Relaxed structures from a DFT study of interstitial W in Y3Al5O12 (Ia-3d)

They can include metastable forms and reference structures, such as a clean host or a free molecule. Learned potentials proposed many of the starting structures, and made any amorphous part.

A periodic cell (Al40O96WY24, charge +5, atomic moments summing to 0.9 μB), relaxed in r2SCAN:
161
Lattice="0 0 -12.0104 0 12.0104 0 12.0104 0 0" pbc="T T T"
Y 9.001 4.495 -11.992
Al 6.037 6.021 -12.008
Y 3.047 7.543 -11.989
Al 8.96 7.512 -11.998
Y 8.959 10.483 -11.993
Y 3.167 1.503 -11.852
Al 3.17 4.471 -11.94
Al 11.9 6.075 -11.88
Al 11.92 11.804 -11.758
O 6.631 4.209 -11.653
O 11.429 10.104 -11.656
O 5.437 1.788 -11.616
O 0.657 7.732 -11.632
O 7.847 0.371 -11.451
O 1.72 11.703 -11.531
O 4.242 5.694 -11.394
O 10.185 6.43 -11.36
O 9.654 2.612 -10.785
O 2.436 3.393 -10.763
O 8.389 8.656 -10.79
O 3.57 9.409 -10.838
Al 6.054 3.011 -10.491
Al 0.04 8.935 -10.48
Y 6.012 9.02 -10.502
Y 11.934 2.995 -10.431
O 11.664 0.593 -10.169
O 0.367 5.414 -10.194
O 6.395 6.616 -10.225
O 5.662 11.417 -10.243
O 3.386 1.206 -9.603
O 8.648 4.778 -9.613
O 2.636 7.242 -9.625
O 9.416 10.79 -9.626
O 7.251 2.387 -9.365
O 4.806 3.613 -9.393
O 10.821 8.386 -9.357
O 1.22 9.648 -9.392
Al 4.55 0.003 -9.012
Y 7.523 0.004 -9.014
Al 3.022 3.027 -8.987
Al 9.003 3.003 -8.992
Al 1.518 6.02 -9
Y 4.533 6.031 -8.99
Al 7.515 5.999 -9.008
Y 10.494 6 -8.968
Al 3.007 9.021 -9.031
Al 9.01 9.007 -9.005
Al 10.508 11.991 -8.953
Y 1.549 0.012 -8.937
O 1.217 2.386 -8.64
O 10.796 3.61 -8.623
O 4.786 8.43 -8.643
O 7.24 9.625 -8.639
O 9.403 1.213 -8.371
O 2.647 4.805 -8.398
O 8.645 7.221 -8.398
O 3.401 10.805 -8.421
O 5.661 0.612 -7.794
O 6.387 5.4 -7.786
O 0.378 6.638 -7.8
O 11.667 11.386 -7.75
Al 0.021 3.023 -7.518
Y 6.009 3.013 -7.513
Al 6.031 9.005 -7.517
Y 12.004 9.006 -7.532
O 3.599 2.628 -7.232
O 8.414 3.372 -7.203
O 2.366 8.683 -7.22
O 9.637 9.386 -7.227
O 1.792 0.327 -6.576
O 10.223 5.618 -6.601
O 4.221 6.388 -6.631
O 7.802 11.65 -6.603
O 11.425 1.832 -6.358
O 0.618 4.256 -6.411
O 6.621 7.793 -6.376
O 5.437 10.23 -6.381
Al 11.983 0.089 -6.075
Y 3.029 4.519 -6.064
Al 12.005 6.02 -6.069
Y 3.199 10.493 -6.098
Al 6.028 0.026 -6.008
Al 3.004 1.51 -5.999
Y 8.967 1.512 -6.033
Al 8.997 4.504 -5.988
Al 6.006 6.006 -6.004
Al 3.012 7.523 -6.044
Y 8.963 7.495 -6.037
Al 9 10.502 -6.027
O 11.364 7.774 -5.702
O 6.636 1.802 -5.634
O 5.379 4.224 -5.638
O 4.241 0.401 -5.41
O 7.789 5.628 -5.378
O 1.772 6.417 -5.424
O 10.236 11.654 -5.417
O 0.582 10.291 -5.325
O 2.414 2.676 -4.804
O 3.645 8.6 -4.803
O 8.433 9.38 -4.78
O 9.622 3.363 -4.746
Y 11.934 3.179 -4.596
Al 6.004 3.015 -4.523
Al 11.863 8.868 -4.499
Y 6.03 8.998 -4.504
O 0.462 0.594 -4.213
O 11.663 5.425 -4.23
O 5.646 6.615 -4.21
O 6.345 11.414 -4.214
Al 1.14 11.028 -3.753
O 2.795 10.722 -3.696
O 8.617 1.211 -3.59
O 3.35 4.854 -3.606
O 9.414 7.205 -3.591
O 4.801 2.406 -3.38
O 7.197 3.616 -3.366
O 1.178 8.505 -3.387
O 10.765 9.593 -3.338
Y 1.542 6.169 -3.174
Al 3.132 3.1 -3.102
Y 10.294 11.846 -3.141
Y 4.483 0.01 -3.025
Al 7.437 0.011 -2.986
Al 8.9 3.019 -3.023
Al 4.526 6.03 -2.987
Y 7.508 6.001 -3.005
Al 10.516 5.972 -2.987
Al 8.958 8.949 -2.984
Al 3.114 8.99 -2.996
O 11.055 2.067 -2.669
O 1.224 3.486 -2.696
O 7.224 8.369 -2.628
O 4.825 9.607 -2.619
O 2.57 1.307 -2.443
O 9.423 4.726 -2.409
O 3.359 7.23 -2.374
O 8.561 10.78 -2.38
W 0.731 1.373 -2.282
O 0.424 11.432 -2.069
O 6.338 0.634 -1.781
O 5.627 5.392 -1.774
O 11.701 6.57 -1.784
Y 6.029 2.995 -1.488
Y 11.955 8.862 -1.47
Al 6.029 9.004 -1.491
O 2.357 9.381 -1.258
O 8.499 2.597 -1.245
O 3.614 3.338 -1.214
O 9.606 8.621 -1.212
Al 0.788 3.873 -1.065
O 1.756 5.329 -0.671
O 10.37 0.332 -0.57
O 7.801 6.357 -0.625
O 4.201 11.664 -0.629
O 0.845 2.133 -0.477
O 5.405 7.801 -0.363
O 6.625 10.231 -0.371
O 11.359 4.318 -0.266
Al 2.969 10.53 -0.066
Al 9.095 1.482 -0.012
Al 6.035 12.007 -0.008

A periodic cell (Al20O48WY12, charge +6), relaxed in r2SCAN:
81
Lattice="6.0052 6.0052 -6.0052 6.0052 6.0052 6.0052 6.0052 -6.0052 -6.0052" pbc="T T T"
O 11.658 0.561 -10.151
Al 9.042 -2.924 -8.975
Al 10.483 -0.06 -8.976
O 13.207 2.389 -8.572
O 9.339 1.151 -8.403
Al 11.941 3.003 -7.497
O 8.359 3.456 -7.408
O 7.769 -0.366 -6.678
O 11.352 1.755 -6.4
O 6.613 -4.316 -6.34
O 12.52 4.213 -6.31
Al 8.944 -1.468 -6.005
Al 6.059 -0.064 -6.013
Al 11.854 -0.058 -5.981
Y 8.976 1.488 -5.996
Y 14.974 4.472 -5.997
Al 17.807 6.03 -5.863
O 6.589 1.768 -5.651
O 7.95 5.549 -5.597
O 10.136 -0.367 -5.377
O 13.758 6.326 -5.325
Al 9.628 4.842 -5.235
O 8.362 -2.578 -4.752
O 9.603 3.232 -4.745
Y 6.021 -3.015 -4.494
Y 11.912 2.905 -4.479
Al 6.014 3 -4.498
O 11.177 5.38 -4.414
O 6.452 -0.644 -4.235
O 12.201 0.63 -4.22
O 8.639 1.17 -3.604
O 15.36 4.756 -3.643
O 9.273 7.213 -3.609
O 7.215 3.631 -3.373
O 13.223 8.363 -3.369
O 4.768 2.376 -3.349
Y 4.724 0.044 -3.119
Al 15.058 8.81 -3.133
Al 8.958 -2.96 -2.981
Al 7.559 -0.05 -2.992
Y 10.485 -0.014 -2.988
Al 8.949 2.901 -2.969
Y 13.498 5.973 -2.978
Al 10.417 6.057 -2.932
Y 7.416 6.049 -2.831
O 4.728 -2.418 -2.68
O 13.214 3.546 -2.688
O 10.75 2.372 -2.572
O 2.525 1 -2.395
O 9.3 4.808 -2.403
O 8.639 -1.244 -2.317
O 6.397 0.56 -1.788
O 11.605 6.569 -1.801
O 5.599 5.367 -1.735
W 2.153 -0.746 -1.587
Al 12.027 2.929 -1.493
Y 6.017 3.016 -1.492
Y 11.869 8.85 -1.509
O 8.338 2.568 -1.221
O 3.543 3.36 -1.202
O 9.606 8.616 -1.224
O 4.006 -0.403 -0.821
O 10.151 0.316 -0.574
O 11.441 4.176 -0.378
O 7.821 6.313 -0.242
Y 9.102 4.379 -0.137
Al 9.157 7.457 -0.072
Al 6.112 0.046 -0.042
Al 8.939 1.452 -0.001
Y 3.053 1.698 0.153
O 5.386 1.747 0.359
O 6.59 4.211 0.388
O 11.376 10.208 0.372
O 10.253 6.291 0.639
O 9.603 2.604 1.162
O 8.416 8.294 1.344
Al 6 2.996 1.507
Al 7.889 6.566 1.867
O 8.552 4.901 2.484
O 4.767 3.574 2.642
O 6.365 5.334 4.36

A periodic cell (Al40O96WY24, charge +6), relaxed in r2SCAN:
161
Lattice="0 0 -12.0104 0 12.0104 0 12.0104 0 0" pbc="T T T"
Al 8.975 1.52 -11.972
Y 9.009 4.504 -12.001
Al 12.005 5.982 -11.992
Al 8.984 7.474 -12.005
Y 8.987 10.469 -12.001
Al 11.796 0.059 -11.866
Y 3.047 1.72 -11.865
O 5.393 1.766 -11.674
O 0.64 7.818 -11.664
O 11.414 10.243 -11.655
O 6.587 4.217 -11.647
O 2.016 11.566 -11.604
O 7.773 0.351 -11.351
O 4.2 5.676 -11.416
O 10.228 6.372 -11.417
Al 3.708 10.855 -11.265
O 9.64 2.619 -10.775
O 2.372 3.46 -10.771
O 8.392 8.632 -10.805
O 3.636 9.25 -10.777
Al 6.014 3.006 -10.513
Y 11.982 3.061 -10.465
Y 6.081 8.833 -10.511
Al 0.03 9.028 -10.511
O 5.197 11.445 -10.435
O 0.36 5.401 -10.22
O 6.371 6.591 -10.237
O 11.687 0.566 -10.147
O 3.296 1.244 -9.628
O 8.64 4.783 -9.614
O 2.609 7.201 -9.624
O 9.39 10.802 -9.623
O 7.226 2.38 -9.396
O 4.774 3.587 -9.399
O 10.815 8.418 -9.39
O 1.242 9.679 -9.395
Y 7.559 0.025 -8.979
Al 9.017 3.015 -8.999
Al 2.981 3.074 -8.984
Al 1.479 6.004 -8.997
Y 4.5 5.998 -9.012
Al 7.509 5.995 -9.007
Y 10.498 6.019 -9.001
Al 2.973 8.927 -9.009
Al 9.021 9.012 -9.011
Al 10.496 11.994 -8.955
Y 1.444 0.052 -8.858
Al 4.46 0.11 -8.941
O 7.189 9.678 -8.698
O 1.23 2.384 -8.578
O 10.804 3.614 -8.615
O 4.784 8.403 -8.641
O 9.368 1.206 -8.388
O 2.619 4.8 -8.376
O 8.624 7.238 -8.422
O 3.341 10.861 -8.42
O 5.653 0.614 -7.817
O 6.364 5.394 -7.799
O 0.363 6.612 -7.775
O 11.651 11.434 -7.733
Al 12.006 3.017 -7.468
Y 6.065 3.069 -7.516
Al 6.019 9.016 -7.535
Y 11.99 8.986 -7.498
O 2.385 8.627 -7.258
O 3.645 2.666 -7.243
O 8.394 3.37 -7.218
O 9.608 9.384 -7.235
O 10.226 5.626 -6.597
O 4.196 6.357 -6.628
O 7.799 11.64 -6.649
O 11.373 1.791 -6.366
O 6.609 7.798 -6.404
O 5.409 10.236 -6.399
O 1.847 0.373 -6.25
O 0.648 4.195 -6.316
Al 3.2 1.511 -6.085
Al 2.971 7.478 -6.053
Y 3.078 10.434 -6.136
Y 8.987 1.514 -5.993
Y 3.001 4.548 -6.022
Al 8.987 4.514 -6.004
Al 6.004 6.013 -6.013
Al 11.999 6.016 -5.999
Y 9.012 7.497 -6.011
Al 8.985 10.491 -6.013
Al 6.08 11.991 -6.039
Al 11.871 11.988 -5.967
O 6.58 1.78 -5.636
O 5.37 4.22 -5.625
O 11.404 7.805 -5.622
O 0.617 10.25 -5.612
O 4.275 0.323 -5.378
O 7.773 5.641 -5.399
O 1.78 6.375 -5.383
O 10.165 11.625 -5.373
O 3.576 8.652 -4.865
O 9.581 3.384 -4.769
O 8.391 9.368 -4.793
O 2.465 2.314 -4.65
Al 6.002 3.014 -4.506
Y 11.827 3.085 -4.489
Y 6.06 8.972 -4.543
Al 12.007 9.028 -4.497
O 0.198 0.673 -4.214
O 11.619 5.397 -4.204
O 5.614 6.634 -4.234
O 6.474 11.392 -4.244
Al 1.883 0.648 -4.122
O 8.672 1.216 -3.599
O 3.35 4.777 -3.648
O 9.365 7.229 -3.592
O 2.547 10.976 -3.529
O 7.208 3.594 -3.368
O 1.22 8.405 -3.358
O 4.766 2.39 -3.342
O 10.801 9.643 -3.346
Y 4.734 0.052 -3.141
Al 3.055 8.806 -3.149
Y 10.495 0.022 -2.99
Al 8.984 3.005 -2.968
Al 3.046 3.12 -2.967
Y 1.455 5.981 -3.01
Al 4.508 5.983 -3.033
Y 7.496 6.014 -3.009
Al 10.466 5.988 -3.001
Al 8.98 9.008 -3.017
Al 7.589 11.991 -3.011
O 1.234 3.511 -2.651
O 4.727 9.615 -2.708
O 10.765 2.393 -2.572
O 7.195 8.436 -2.633
O 2.528 1.035 -2.367
O 9.35 4.778 -2.38
O 3.363 7.183 -2.412
O 8.66 10.783 -2.354
O 6.417 0.59 -1.814
O 5.609 5.366 -1.807
O 11.609 6.581 -1.782
W 2.175 11.282 -1.587
O 0.387 11.387 -1.636
Al 0.012 2.954 -1.475
Y 6.045 3.06 -1.505
Y 11.806 8.808 -1.502
Al 5.952 9.021 -1.533
O 2.385 9.487 -1.421
O 8.354 2.619 -1.185
O 3.561 3.388 -1.197
O 9.58 8.616 -1.211
O 4.04 11.621 -0.854
O 10.171 0.374 -0.573
O 1.768 5.665 -0.64
O 7.769 6.361 -0.61
O 11.442 4.19 -0.358
O 5.377 7.783 -0.416
O 6.476 10.262 -0.355
O 0.617 1.712 -0.314
Al 6.144 0.078 -0.064
Al 2.973 4.581 0.001
Al 5.994 5.992 -0.028
Y 3.003 7.505 -0.006

A periodic cell (Al20O48WY12, charge +6), relaxed in r2SCAN:
81
Lattice="6.0052 6.0052 -6.0052 6.0052 6.0052 6.0052 6.0052 -6.0052 -6.0052" pbc="T T T"
O 11.611 0.863 -10.036
O 13.196 2.222 -8.609
O 9.348 1.303 -8.35
W 11.13 1.518 -8.38
Al 12.769 3.734 -7.815
O 8.393 3.384 -7.293
O 7.747 -0.333 -6.606
O 11.418 1.666 -6.542
O 6.573 -4.205 -6.43
O 12.689 4.302 -6.238
Al 9.018 4.522 -6.085
Al 8.97 -1.425 -5.961
Y 8.849 1.538 -5.902
Y 15.077 4.554 -5.886
Al 11.98 6.014 -5.944
O 6.585 1.827 -5.602
O 10.219 -0.315 -5.409
O 7.786 5.668 -5.45
O 13.804 6.465 -5.394
O 8.407 -2.647 -4.817
O 14.333 2.578 -4.844
O 9.604 3.384 -4.85
Y 6.123 -2.84 -4.736
Y 11.924 3.013 -4.604
Al 6.104 3.088 -4.502
O 6.294 -0.586 -4.269
O 12.357 0.612 -4.239
O 11.633 5.414 -4.225
O 9.4 7.199 -3.654
O 8.622 1.213 -3.616
O 15.196 4.723 -3.627
O 13.113 8.432 -3.385
O 7.308 3.616 -3.326
O 4.875 2.761 -3.231
Y 4.457 0.143 -3.067
Al 7.456 0.053 -3.123
Al 14.652 2.916 -3.118
Y 7.655 5.877 -3.118
Al 9.078 8.915 -3.073
Y 10.504 0.017 -3.036
Al 9.1 3.016 -3.021
Al 10.545 6.019 -3.003
Y 13.45 6.031 -3.044
O 10.78 2.325 -2.728
O 13.079 3.623 -2.698
O 5.077 -2.554 -2.57
Al 4.467 4.434 -2.556
O 8.237 -1.389 -2.434
O 2.607 1.27 -2.405
O 9.45 4.778 -2.415
O 5.594 5.571 -1.862
O 6.36 0.523 -1.83
O 11.628 6.687 -1.794
Al 11.906 2.988 -1.576
Y 11.92 9.03 -1.49
Y 6.424 2.692 -1.391
O 3.598 3.576 -1.272
O 8.581 2.615 -1.202
O 9.553 8.705 -1.242
O 4.225 -0.364 -0.694
O 10.259 0.363 -0.591
O 7.771 6.311 -0.638
O 11.363 4.251 -0.458
Y 3.03 1.507 -0.053
Al 11.954 6.064 -0.06
Al 8.951 7.508 -0.078
Y 9.067 4.549 -0.036
Al 9.106 1.517 0.088
Al 6.068 5.907 0.094
O 5.342 1.776 0.347
O 6.607 4.154 0.327
O 11.445 10.32 0.446
O 10.211 6.461 0.598
O 9.609 2.696 1.328
Al 5.894 3.014 1.484
O 8.674 4.884 2.391
O 4.712 3.671 2.616
Al 8.707 3.17 2.9
Al 7.484 6.046 2.98
O 6.369 5.38 4.154
Al 6.051 6.002 5.852

A periodic cell (Al40O96WY24, charge +6), relaxed in r2SCAN:
161
Lattice="0 0 -12.0104 0 12.0104 0 12.0104 0 0" pbc="T T T"
Al 9.023 1.54 -11.939
O 5.359 1.807 -11.629
O 6.627 4.238 -11.603
O 0.607 7.805 -11.589
O 11.445 10.31 -11.556
O 7.788 0.415 -11.373
O 4.222 5.631 -11.383
O 10.219 6.444 -11.368
O 1.754 11.657 -11.389
O 2.398 3.352 -10.779
O 8.332 8.605 -10.837
O 3.588 9.385 -10.8
O 9.59 2.703 -10.679
Y 0.108 3.157 -10.728
Y 5.918 9.042 -10.554
Al 5.937 3.038 -10.521
Al 0.119 9.081 -10.519
O 0.29 5.399 -10.251
O 6.366 6.629 -10.205
O 5.656 11.418 -10.225
O 11.633 0.861 -9.996
O 3.395 1.175 -9.607
O 8.684 4.88 -9.558
O 2.663 7.2 -9.617
O 9.197 10.728 -9.642
O 7.132 2.42 -9.368
O 4.739 3.648 -9.353
O 1.298 9.614 -9.31
O 10.898 8.76 -9.231
Al 3.093 2.907 -9.056
Al 8.73 3.157 -9.076
Al 1.482 6.054 -9.148
Al 8.653 8.937 -9.111
Y 1.669 11.861 -9.076
Y 7.473 0.023 -9.044
Y 4.545 6.015 -9.027
Al 7.481 6.048 -8.983
Y 10.47 6.134 -9.043
Al 3.098 8.988 -9.015
Al 4.56 12.001 -8.99
O 4.792 8.349 -8.651
O 1.163 2.22 -8.56
O 11.083 3.466 -8.552
O 7.095 9.628 -8.633
Al 10.476 10.445 -8.574
O 2.244 4.606 -8.429
O 8.637 7.284 -8.402
O 3.459 10.763 -8.394
O 9.385 1.332 -8.349
W 11.17 1.518 -8.335
O 11.608 11.567 -7.854
O 5.647 0.636 -7.779
Al 0.764 3.772 -7.808
O 6.388 5.379 -7.792
O 0.378 6.501 -7.839
Y 5.941 3.002 -7.458
Al 5.94 8.986 -7.477
Y 0.383 8.675 -7.381
O 8.425 3.373 -7.252
O 9.644 9.587 -7.263
O 3.529 2.661 -7.225
O 2.535 8.589 -7.213
O 10.257 5.631 -6.666
O 1.776 0.293 -6.6
O 4.225 6.307 -6.648
O 7.788 11.68 -6.627
O 11.438 1.646 -6.507
O 6.614 7.781 -6.38
O 5.391 10.222 -6.353
O 0.67 4.26 -6.204
Al 2.973 1.478 -6.005
Al 9.046 4.508 -6.026
Al 6.033 5.997 -5.999
Al 3.094 7.467 -5.956
Y 8.998 7.509 -5.951
Y 3.084 10.5 -5.953
Al 5.988 12.006 -5.992
Al 11.987 5.982 -5.882
Al 8.969 10.576 -5.932
Al 0.072 11.891 -5.863
Y 8.825 1.53 -5.813
Y 3.099 4.505 -5.803
O 0.592 10.134 -5.681
O 6.589 1.802 -5.612
O 5.413 4.212 -5.609
O 11.389 7.754 -5.622
O 4.22 0.381 -5.41
O 7.832 5.643 -5.419
O 1.797 6.411 -5.392
O 10.23 11.691 -5.39
O 2.393 2.592 -4.768
O 9.648 3.366 -4.812
O 3.642 8.625 -4.765
O 8.412 9.377 -4.8
Y 0.017 2.975 -4.506
Al 6.001 3.009 -4.456
Y 6.01 9.003 -4.474
Al 11.982 8.98 -4.471
O 0.376 0.597 -4.213
O 11.626 5.399 -4.171
O 5.629 6.594 -4.224
O 6.391 11.415 -4.215
O 8.613 1.231 -3.574
O 3.37 4.789 -3.575
O 9.376 7.238 -3.609
O 2.632 10.79 -3.63
O 7.24 3.61 -3.358
O 1.203 8.399 -3.359
O 10.786 9.637 -3.374
O 4.783 2.401 -3.346
Y 4.514 0 -2.997
Al 7.487 0.006 -2.964
Y 10.489 0.014 -2.981
Al 3.001 2.979 -2.978
Al 9.012 3.025 -2.97
Y 1.496 6.014 -2.968
Al 4.512 6.014 -2.977
Y 7.497 6.008 -3.003
Al 10.495 6.026 -2.977
Al 3.004 9.01 -2.994
Al 9.007 9.021 -2.987
Al 1.519 12 -3.002
O 10.784 2.375 -2.666
O 1.206 3.599 -2.662
O 7.233 8.417 -2.625
O 4.785 9.625 -2.622
O 2.627 1.202 -2.37
O 9.375 4.8 -2.385
O 3.364 7.219 -2.379
O 8.647 10.82 -2.379
O 6.363 0.628 -1.764
O 5.638 5.397 -1.771
O 11.627 6.655 -1.77
O 0.362 11.4 -1.808
Al 11.987 3.003 -1.567
Y 6.014 3.013 -1.49
Al 6.012 9.026 -1.504
Y 12.004 9.019 -1.504
O 8.443 2.652 -1.171
O 3.592 3.373 -1.207
O 9.634 8.68 -1.203
O 2.37 9.388 -1.215
O 1.767 5.633 -0.563
O 7.793 6.375 -0.621
O 4.21 11.644 -0.59
O 10.252 0.407 -0.516
O 0.578 1.799 -0.385
O 11.379 4.245 -0.445
O 5.395 7.803 -0.374
O 6.614 10.248 -0.369
Y 3.038 1.495 -0.055
Y 3.035 7.508 -0.055
Al 0.023 12.005 -0.111
Al 6.003 0.024 -0.004
Al 3.018 4.51 -0.003
Y 8.989 4.541 -0.048
Al 6.008 6.015 -0.005
Al 11.983 6.064 -0.04
Al 8.99 7.524 -0.049
Al 2.992 10.515 -0.019
Y 8.966 10.545 -0.025

A periodic cell (Al20O48WY12, charge +6), relaxed in r2SCAN:
81
Lattice="6.0052 6.0052 -6.0052 6.0052 6.0052 6.0052 6.0052 -6.0052 -6.0052" pbc="T T T"
O 11.628 0.569 -10.204
Al 9.231 2.767 -9.121
Al 10.546 -0.076 -8.965
Al 14.804 2.938 -8.95
O 13.155 2.294 -8.66
O 9.37 1.15 -8.356
O 8.145 3.78 -7.608
Al 12.001 2.937 -7.505
O 7.816 -0.463 -6.612
O 12.649 4.186 -6.44
O 11.446 1.736 -6.307
Al 8.929 4.566 -6.108
Al 9.058 -1.546 -5.982
Y 9.041 1.396 -5.975
Y 14.993 4.478 -5.985
Al 6.061 -0.045 -5.94
Al 5.95 5.951 -5.896
O 6.724 1.75 -5.642
O 7.778 5.717 -5.412
O 13.801 6.364 -5.366
O 10.287 -0.402 -5.34
O 9.498 3.344 -4.964
O 8.469 -2.678 -4.75
O 14.398 2.619 -4.744
Y 11.932 3.12 -4.606
Y 6.027 -3.03 -4.529
Al 6.087 2.99 -4.527
O 6.378 -0.682 -4.21
O 11.697 5.349 -4.232
O 8.597 1.19 -3.632
O 15.399 4.738 -3.575
O 9.521 7.304 -3.562
O 4.889 2.376 -3.392
O 7.243 3.647 -3.394
Al 8.95 2.987 -3.088
Al 7.493 -0.057 -3.014
Y 4.552 0.027 -2.989
Y 10.372 0.058 -2.955
Al 3.174 2.982 -3.018
Y 13.564 5.867 -2.984
Y 7.532 5.974 -3.017
Al 10.547 5.971 -3.048
O 10.771 2.355 -2.723
O 4.775 -2.475 -2.624
O 13.165 3.261 -2.635
O 9.439 4.742 -2.478
O 8.661 -1.275 -2.438
O 2.808 1.237 -2.303
Al 13.119 1.327 -2.323
O 6.408 0.586 -1.796
O 5.687 5.33 -1.75
O 11.708 6.5 -1.817
Y 6.054 2.96 -1.563
Al 11.78 3.156 -1.516
Y 11.716 8.641 -1.366
O 8.409 2.631 -1.244
O 3.688 3.373 -1.204
O 9.51 8.601 -1.233
O 4.253 -0.413 -0.613
O 10.229 0.317 -0.621
O 12.56 1.807 -0.591
O 7.792 6.309 -0.574
O 11.361 4.265 -0.318
Y 9.115 4.508 -0.154
Al 6.046 -0.058 -0.059
Y 3.142 1.495 0.048
Al 8.998 1.465 -0.038
Al 6.024 5.985 -0.043
Al 8.957 7.474 0.061
O 5.408 1.726 0.304
O 11.428 10.149 0.299
O 10.291 6.446 0.558
O 6.712 4.265 0.688
O 9.692 2.57 1.151
Al 5.946 2.835 1.439
O 8.841 4.784 2.145
O 6.583 6.423 2.053
O 7.315 2.575 2.55
O 5.283 3.891 2.758
W 7.18 4.672 2.802
O 6.486 5.66 4.255

A periodic cell (Al20O48WY12, charge +1, atomic moments summing to 0.9 μB), relaxed in r2SCAN:
81
Lattice="6.0052 6.0052 -6.0052 6.0052 6.0052 6.0052 6.0052 -6.0052 -6.0052" pbc="T T T"
O 11.769 0.594 -10.342
Al 10.852 -0.833 -9.753
O 13.213 2.401 -8.603
W 11.186 1.305 -8.439
O 9.137 1.337 -8.297
Al 12.137 3.247 -7.439
O 8.345 3.46 -7.2
O 7.783 -0.402 -6.578
O 6.655 -4.17 -6.423
O 11.431 1.907 -6.365
O 12.687 4.347 -6.283
Y 14.929 4.507 -6.055
Al 9.044 -1.494 -6.045
Y 8.975 1.515 -6.016
Al 9.054 4.527 -6.009
O 6.624 1.764 -5.693
O 10.274 -0.344 -5.474
O 7.837 5.666 -5.456
O 13.808 6.447 -5.383
O 5.38 4.275 -5.332
O 8.45 -2.614 -4.792
O 14.347 2.579 -4.822
O 9.645 3.391 -4.792
Y 6.052 -2.95 -4.517
Al 6.089 2.858 -4.483
Y 11.986 3.049 -4.464
O 6.351 -0.588 -4.215
O 12.371 0.606 -4.18
O 11.659 5.436 -4.217
O 15.227 4.683 -3.744
O 8.656 1.185 -3.627
O 9.427 7.241 -3.599
O 4.796 2.392 -3.384
O 7.313 3.498 -3.421
O 13.152 8.49 -3.383
Y 7.607 5.933 -3.06
Y 4.495 0.019 -3.002
Al 7.503 0.007 -3.016
Y 10.489 0.002 -3.008
Al 14.945 2.949 -3.021
Al 9.052 2.981 -3.001
Al 10.554 6.022 -2.992
Y 13.57 6.007 -2.984
O 4.783 -2.46 -2.551
O 10.8 2.372 -2.625
O 13.204 3.61 -2.637
O 8.598 -1.232 -2.398
O 2.627 1.204 -2.395
O 9.445 4.78 -2.385
O 5.669 5.151 -2.172
O 6.387 0.619 -1.794
O 11.67 6.629 -1.784
Y 6.058 2.989 -1.513
Al 11.998 3.031 -1.509
Y 12.019 9.001 -1.519
O 3.592 3.368 -1.262
O 8.444 2.628 -1.214
O 9.636 8.66 -1.209
O 4.27 -0.353 -0.612
O 10.249 0.345 -0.569
O 7.764 6.368 -0.616
O 11.378 4.226 -0.38
Al 0.095 0.095 -0.091
Al 6.024 0.09 0.043
Y 3.041 1.527 -0.011
Al 9.045 1.519 0.025
Y 9.023 4.506 -0.016
Al 12.007 5.986 -0.027
Al 9.001 7.498 -0.022
Al 6.055 6.037 0.095
O 6.586 4.258 0.332
O 5.389 1.835 0.361
O 10.224 6.384 0.589
O 9.606 2.665 1.246
Al 5.963 3.066 1.479
O 8.637 4.814 2.399
O 4.772 3.666 2.634
Al 3.035 3.004 2.981
Al 8.892 3.059 3.005
Al 7.499 6 3.025
O 6.354 5.379 4.235

A periodic cell (Al20O48WY12, charge +1, atomic moments summing to 0.9 μB), relaxed in r2SCAN:
81
Lattice="6.0052 6.0052 -6.0052 6.0052 6.0052 6.0052 6.0052 -6.0052 -6.0052" pbc="T T T"
O 11.686 0.504 -10.191
Al 9.524 2.664 -9.163
Al 10.578 -0.134 -8.987
Al 14.963 2.982 -8.95
O 13.257 2.325 -8.636
O 9.437 1.081 -8.388
Al 12.091 2.982 -7.503
O 8.194 3.336 -7.207
O 7.801 -0.394 -6.602
O 6.608 -4.226 -6.384
O 11.362 1.803 -6.438
O 12.644 4.198 -6.366
Al 9.023 -1.496 -5.987
Al 6.032 -0.059 -5.966
Al 11.973 0.046 -5.978
Y 8.968 1.489 -5.981
Al 8.936 4.472 -6.05
Y 15.001 4.452 -5.978
Al 6.04 5.979 -6.001
O 6.644 1.713 -5.547
O 10.218 -0.364 -5.373
O 7.799 5.638 -5.387
O 13.816 6.35 -5.427
O 8.446 -2.662 -4.788
O 9.564 3.358 -4.814
O 14.391 2.551 -4.693
Y 6.166 -3 -4.542
Al 6.056 2.995 -4.486
Y 11.881 3.069 -4.528
O 12.197 0.834 -4.253
O 6.397 -0.645 -4.199
O 11.627 5.398 -4.244
O 8.65 1.197 -3.567
O 15.399 4.751 -3.634
O 9.439 7.22 -3.581
O 12.837 8.081 -3.452
O 4.835 2.424 -3.352
O 7.243 3.604 -3.345
Al 7.505 -0.014 -2.984
Y 10.504 -0.035 -2.986
Y 4.501 0.056 -3.022
Al 8.995 2.988 -2.973
Al 3.067 3.06 -2.956
Y 13.504 5.912 -2.998
Y 7.544 5.981 -2.966
Al 10.515 5.957 -2.99
O 4.932 -2.408 -2.677
O 10.752 2.421 -2.59
O 13.195 3.585 -2.636
O 8.587 -1.247 -2.357
O 9.381 4.765 -2.381
O 2.738 1.399 -2.241
O 6.37 0.6 -1.788
O 5.685 5.329 -1.722
O 11.646 6.482 -1.749
Y 6.04 2.992 -1.478
Al 11.976 3.011 -1.486
Y 11.786 8.73 -1.375
O 8.384 2.633 -1.164
O 3.674 3.46 -1.199
O 9.501 8.573 -1.151
O 4.189 -0.468 -0.673
O 10.264 0.265 -0.656
O 7.758 6.302 -0.552
O 11.425 4.202 -0.328
Al 9.057 1.427 -0.065
Al 5.993 -0.044 -0.044
Y 2.984 1.468 -0.023
Y 9.063 4.478 0.068
Al 8.964 7.426 0.091
O 5.26 1.704 0.246
O 11.446 10.175 0.331
O 10.307 6.392 0.556
O 6.562 4.127 0.652
O 9.906 2.445 1.1
Al 5.612 2.828 1.488
O 8.522 5.553 2.057
O 4.67 3.616 2.728
W 7.486 3.934 2.78
Al 7.46 6.619 2.926
O 6.577 5.596 4.091
